Relaxed structures: BiInSe3

Biaxial strain was applied to a sheet of BiInSe3 in its plane. Positive strain is tensile. Only the atoms relaxed in the strained cells.

A sheet of BiInSe3, +0.75% biaxial strain in its plane, relaxed in PBEsol (GPAW):
5
Lattice="4.0549 0 0 -2.0275 3.5117 0 0 0 19.6784" pbc="T T F"
Se 2.027 1.171 6.545
In 0 2.341 7.828
Se 0 0 9.6
Bi 2.027 1.171 11.553
Se 0 2.341 13.14

A sheet of BiInSe3, +1.5% biaxial strain in its plane, relaxed in PBEsol (GPAW):
5
Lattice="4.0851 0 0 -2.0426 3.5378 0 0 0 19.6784" pbc="T T F"
Se 2.043 1.179 6.572
In 0 2.359 7.84
Se 0 0 9.603
Bi 2.043 1.179 11.541
Se 0 2.359 13.111

A sheet of BiInSe3, +3% biaxial strain in its plane, relaxed in PBEsol (GPAW):
5
Lattice="4.1455 0 0 -2.0727 3.5901 0 0 0 19.6784" pbc="T T F"
Se 2.073 1.197 6.626
In 0 2.393 7.863
Se 0 0 9.609
Bi 2.073 1.197 11.517
Se 0 2.393 13.052
